Relaxed structures: CuWO4

In CuWO4, one Cu atom in 4 was replaced by Mn, Te or Bi. All runs used one cell of 24 atoms, in which the atoms and the lattice relaxed.

CuWO4 (P-1), spin-polarized, not the ground state, relaxed in PBE0:
{"group": "P-1", "cell": {"a": 4.786, "b": 4.873, "c": 5.937, "alpha": 87.56, "beta": 80.64, "gamma": 86.35}, "sites": [["Cu", "2i", 0.0073, 0.2467, 0.3444], ["O", "2i", 0.2334, 0.8998, 0.3785], ["O", "2i", 0.254, 0.4316, 0.6571], ["O", "2i", 0.2882, 0.9529, 0.9142], ["O", "2i", 0.2889, 0.4301, 0.122], ["W", "2i", 0.4772, 0.2569, 0.8303]]}

Mn substituting for Cu in CuWO4 (P-1), 1 in 4, spin-polarized, not the ground state, relaxed in r2SCAN:
24
Lattice="-4.4794 4.8877 0.0535 4.8962 4.883 -0.0743 4.038 -0.1313 -5.8465" pbc="T T T"
O 3.003 5.02 -5.3
O 7.722 5.057 -5.293
O 5.52 1.976 -5.176
O 5.732 6.883 -5.224
W 6.738 3.557 -4.867
W 2.031 3.539 -4.849
Mn -0.17 5.997 -3.855
Cu 4.531 5.999 -3.894
O 3.214 2.711 -3.782
O 3.424 7.608 -3.775
O 5.582 4.322 -3.675
O 0.889 4.352 -3.629
O -1.119 5.313 -2.213
O 3.563 5.315 -2.228
O 1.037 2.026 -2.074
O 1.189 6.866 -2.146
Cu -0.077 3.617 -1.969
Cu 4.619 3.651 -2.013
W 2.396 6.111 -1.068
W -2.254 6.113 -0.987
O -1.303 2.768 -0.672
O -1.08 7.647 -0.651
O 1.491 4.607 -0.557
O -3.221 4.619 -0.51

Mn substituting for Cu in CuWO4 (P-1), 1 in 4, spin-polarized, not the ground state, relaxed in PBEsol:
24
Lattice="-4.4432 4.8831 0.0872 4.8469 4.8689 -0.0742 4.0222 -0.156 -5.8468" pbc="T T T"
O 3.003 4.996 -5.291
O 7.668 5.039 -5.286
O 5.675 6.842 -5.201
O 5.463 1.916 -5.146
W 2.007 3.506 -4.854
W 6.668 3.535 -4.864
Cu 4.478 5.976 -3.877
O 3.219 2.656 -3.807
Mn -0.143 5.995 -3.788
O 5.524 4.3 -3.665
O 3.401 7.583 -3.732
O 0.876 4.377 -3.648
O -1.087 5.325 -2.22
O 3.54 5.28 -2.21
O 1.033 2.026 -2.061
O 1.174 6.836 -2.118
Cu -0.066 3.614 -1.958
Cu 4.601 3.625 -1.989
W -2.212 6.097 -0.951
W 2.392 6.079 -1.037
O -1.29 2.769 -0.657
O -1.077 7.629 -0.598
O -3.194 4.585 -0.504
O 1.458 4.568 -0.543

Te substituting for Cu in CuWO4 (P-1), 1 in 4, spin-polarized, not the ground state, relaxed in r2SCAN:
24
Lattice="-4.5934 5.0194 0.2462 4.9905 4.9834 -0.2439 4.3504 -0.1747 -6.0216" pbc="T T T"
O 7.994 5.2 -5.704
O 6.02 7.014 -5.504
O 5.814 2.124 -5.415
O 3.164 5.12 -5.314
W 6.976 3.703 -5.138
W 2.081 3.56 -4.958
Cu 4.713 6.161 -4.146
O 3.542 2.77 -3.923
O 5.906 4.464 -3.944
O 3.633 7.899 -3.935
Te 0.047 6.252 -3.809
O 1.243 4.101 -3.493
O 3.627 5.463 -2.413
O 1.184 6.996 -2.309
O -1.093 5.378 -2.063
O 1.116 1.853 -2.046
Cu 4.845 3.869 -2.036
Cu 0.044 3.53 -1.852
W 2.556 6.216 -1.219
W -2.122 6.242 -0.841
O 1.534 4.728 -0.706
O -1.368 2.782 -0.634
O -1.16 7.797 -0.576
O -3.325 4.716 -0.254

Te substituting for Cu in CuWO4 (P-1), 1 in 4, spin-polarized, not the ground state, relaxed in PBEsol:
24
Lattice="-4.568 5.0008 0.2144 4.9419 4.9482 -0.2628 4.3104 -0.1519 -5.9951" pbc="T T T"
O 7.936 5.206 -5.641
O 5.959 6.994 -5.515
O 5.749 2.108 -5.448
O 3.15 5.141 -5.319
W 6.892 3.667 -5.132
W 2.093 3.58 -4.964
Cu 4.654 6.133 -4.147
O 3.491 2.773 -3.895
O 5.812 4.427 -3.934
Te -0.031 6.161 -3.852
O 3.584 7.855 -3.949
O 1.195 4.136 -3.513
O 3.617 5.431 -2.388
O 1.176 6.984 -2.304
O 1.103 1.868 -2.1
Cu 4.786 3.814 -2.061
O -1.087 5.346 -2.105
Cu 0.036 3.53 -1.887
W 2.503 6.207 -1.227
W -2.143 6.225 -0.883
O 1.524 4.694 -0.711
O -1.325 2.796 -0.625
O -1.151 7.778 -0.625
O -3.312 4.708 -0.299

Bi substituting for Cu in CuWO4 (P-1), 1 in 4, spin-polarized, not the ground state, relaxed in r2SCAN:
24
Lattice="-4.6758 4.9204 -0.0615 5.2045 4.9812 -0.0009 4.1247 -0.0707 -5.8737" pbc="T T T"
O 7.916 5.187 -5.487
O 3.043 5.165 -5.271
O 5.774 2.246 -5.242
O 6.054 7.086 -5.233
W 2.148 3.606 -4.875
W 6.909 3.718 -4.896
Bi -0.299 5.786 -4.248
Cu 4.708 6.268 -3.955
O 3.511 7.9 -3.98
O 3.369 2.886 -3.788
O 5.818 4.529 -3.697
O 1.037 4.112 -3.488
O 3.703 5.556 -2.297
Cu 4.729 3.778 -2.109
O -1.174 5.157 -2.109
O 1.314 7.099 -2.146
O 1.185 1.894 -2.013
Cu 0.012 3.487 -1.892
W 2.5 6.279 -1.106
W -2.22 6.167 -1.033
O -1.124 7.723 -0.83
O -1.356 2.767 -0.673
O 1.614 4.762 -0.609
O -3.33 4.812 -0.257

Bi substituting for Cu in CuWO4 (P-1), 1 in 4, spin-polarized, not the ground state, relaxed in PBEsol:
24
Lattice="-4.6694 4.86 -0.0878 5.2631 4.9836 0.0899 4.0763 -0.0787 -5.8551" pbc="T T T"
O 7.915 5.16 -5.441
O 3.032 5.117 -5.27
O 5.772 2.208 -5.147
O 6.088 7.053 -5.114
W 2.128 3.564 -4.856
W 6.885 3.703 -4.839
Bi -0.374 5.676 -4.282
Cu 4.728 6.275 -3.865
O 3.523 7.85 -3.949
O 3.362 2.855 -3.76
O 5.805 4.536 -3.631
O 1.029 4.087 -3.459
O 3.731 5.536 -2.254
Cu 4.723 3.754 -2.082
O -1.152 5.09 -2.108
O 1.363 7.12 -2.034
O 1.194 1.895 -1.944
Cu 0.007 3.437 -1.9
W -2.181 6.105 -1.007
W 2.554 6.265 -1.026
O -1.103 7.672 -0.818
O -1.341 2.727 -0.673
O 1.654 4.749 -0.537
O -3.302 4.746 -0.241

Bi substituting for Cu in CuWO4 (P-1), 1 in 4, spin-polarized, not the ground state, relaxed in PBE0:
24
Lattice="-4.7273 4.8288 -0.2033 5.3566 4.9821 0.28 3.9584 -0.1022 -5.9566" pbc="T T T"
O 7.903 5.058 -5.478
O 2.87 5.027 -5.372
O 5.664 2.15 -5.099
O 6.052 6.998 -5.079
W 1.991 3.496 -4.954
W 6.825 3.641 -4.868
Bi -0.607 5.537 -4.511
O 3.391 7.784 -4.067
O 3.166 2.773 -3.871
Cu 4.685 6.247 -3.887
O 5.798 4.574 -3.738
O 0.837 4.018 -3.585
O 3.809 5.687 -2.23
O -1.223 5.05 -2.122
Cu -0.007 3.474 -1.898
Cu 4.843 3.814 -1.908
O 1.506 7.158 -1.868
O 1.217 1.944 -1.826
W -2.239 6.072 -1.031
W 2.656 6.266 -0.935
O -1.159 7.557 -0.801
O -1.333 2.723 -0.675
O 1.753 4.736 -0.509
O -3.344 4.722 -0.247
